Relaxed structures: SrCa2Ga2

In SrCa2Ga2, one Sr atom in 6 was replaced by K or La. All runs used one cell of 30 atoms, in which the atoms and the lattice relaxed.

SrCa2Ga2 (P4/mbm), relaxed in r2SCAN:
{"group": "P4/mbm", "cell": {"a": 8.309, "c": 4.358}, "sites": [["Ca", "4h", 0.1722, 0.6722, 0.5], ["Ga", "4g", 0.1098, 0.3902, 0], ["Sr", "2a", 0, 0, 0]]}

SrCa2Ga2 (P4/mbm), relaxed in PBEsol:
{"group": "P4/mbm", "cell": {"a": 8.246, "c": 4.257}, "sites": [["Ca", "4h", 0.1718, 0.6718, 0.5], ["Ga", "4g", 0.1121, 0.3879, 0], ["Sr", "2a", 0, 0, 0]]}

SrCa2Ga2 (P4/mbm), relaxed in HSE06:
{"group": "P4/mbm", "cell": {"a": 8.399, "c": 4.372}, "sites": [["Ca", "4h", 0.1725, 0.6725, 0.5], ["Ga", "4g", 0.1099, 0.3901, 0], ["Sr", "2a", 0, 0, 0]]}

SrCa2Ga2 (P4/mbm), relaxed in HSEsol:
{"group": "P4/mbm", "cell": {"a": 8.299, "c": 4.316}, "sites": [["Ca", "4h", 0.1728, 0.6728, 0.5], ["Ga", "4g", 0.1099, 0.3901, 0], ["Sr", "2a", 0, 0, 0]]}

K substituting for Sr in SrCa2Ga2 (P4/mbm), 1 in 6, relaxed in r2SCAN:
{"group": "P4/m", "cell": {"a": 8.328, "c": 13.047}, "sites": [["Ca", "4k", 0.1717, 0.6687, 0.5], ["Ca", "8l", 0.1714, 0.6736, 0.1649], ["Ga", "4j", 0.1143, 0.3972, 0], ["Ga", "8l", 0.1099, 0.3899, 0.3312], ["K", "1a", 0, 0, 0], ["Sr", "1c", 0.5, 0.5, 0], ["Sr", "2g", 0, 0, 0.3365], ["Sr", "2h", 0.5, 0.5, 0.332]]}

K substituting for Sr in SrCa2Ga2 (P4/mbm), 1 in 6, relaxed in PBEsol:
{"group": "P4/m", "cell": {"a": 8.261, "c": 12.765}, "sites": [["Ca", "4k", 0.1716, 0.6687, 0.5], ["Ca", "8l", 0.1709, 0.6732, 0.1653], ["Ga", "4j", 0.1163, 0.3953, 0], ["Ga", "8l", 0.1121, 0.3878, 0.3316], ["K", "1a", 0, 0, 0], ["Sr", "1c", 0.5, 0.5, 0], ["Sr", "2g", 0, 0, 0.3364], ["Sr", "2h", 0.5, 0.5, 0.3321]]}

K substituting for Sr in SrCa2Ga2 (P4/mbm), 1 in 6, relaxed in HSE06:
{"group": "P4/m", "cell": {"a": 8.412, "c": 13.109}, "sites": [["Ca", "4k", 0.1721, 0.6686, 0.5], ["Ca", "8l", 0.1718, 0.6743, 0.1648], ["Ga", "4j", 0.1142, 0.3968, 0], ["Ga", "8l", 0.1099, 0.3899, 0.331], ["K", "1a", 0, 0, 0], ["Sr", "1c", 0.5, 0.5, 0], ["Sr", "2g", 0, 0, 0.3364], ["Sr", "2h", 0.5, 0.5, 0.3318]]}

La substituting for Sr in SrCa2Ga2 (P4/mbm), 1 in 6, relaxed in r2SCAN:
{"group": "P4/m", "cell": {"a": 8.269, "c": 13.104}, "sites": [["Ca", "4k", 0.1719, 0.6745, 0.5], ["Ca", "8l", 0.1709, 0.6744, 0.1658], ["Ga", "4j", 0.105, 0.3797, 0], ["Ga", "8l", 0.1094, 0.3907, 0.3338], ["La", "1a", 0, 0, 0], ["Sr", "1c", 0.5, 0.5, 0], ["Sr", "2g", 0, 0, 0.3298], ["Sr", "2h", 0.5, 0.5, 0.3327]]}

La substituting for Sr in SrCa2Ga2 (P4/mbm), 1 in 6, relaxed in PBEsol:
{"group": "P4/m", "cell": {"a": 8.204, "c": 12.802}, "sites": [["Ca", "4k", 0.1715, 0.6751, 0.5], ["Ca", "8l", 0.1706, 0.6737, 0.1663], ["Ga", "4j", 0.1064, 0.3773, 0], ["Ga", "8l", 0.1119, 0.3887, 0.3342], ["La", "1a", 0, 0, 0], ["Sr", "1c", 0.5, 0.5, 0], ["Sr", "2g", 0, 0, 0.3294], ["Sr", "2h", 0.5, 0.5, 0.3335]]}

La substituting for Sr in SrCa2Ga2 (P4/mbm), 1 in 6, relaxed in HSE06:
{"group": "P4/m", "cell": {"a": 8.363, "c": 13.139}, "sites": [["Ca", "4k", 0.1721, 0.6752, 0.5], ["Ca", "8l", 0.1713, 0.6749, 0.165], ["Ga", "4j", 0.1042, 0.3774, 0], ["Ga", "8l", 0.1093, 0.3908, 0.3334], ["La", "1a", 0, 0, 0], ["Sr", "1c", 0.5, 0.5, 0], ["Sr", "2g", 0, 0, 0.3292], ["Sr", "2h", 0.5, 0.5, 0.3324]]}

La substituting for Sr in SrCa2Ga2 (P4/mbm), 1 in 6, relaxed in HSEsol:
{"group": "P4/m", "cell": {"a": 8.262, "c": 12.969}, "sites": [["Ca", "4k", 0.1722, 0.6755, 0.5], ["Ca", "8l", 0.1718, 0.6752, 0.1652], ["Ga", "4j", 0.1039, 0.3785, 0], ["Ga", "8l", 0.1093, 0.3907, 0.3334], ["La", "1a", 0, 0, 0], ["Sr", "1c", 0.5, 0.5, 0], ["Sr", "2g", 0, 0, 0.3291], ["Sr", "2h", 0.5, 0.5, 0.3326]]}
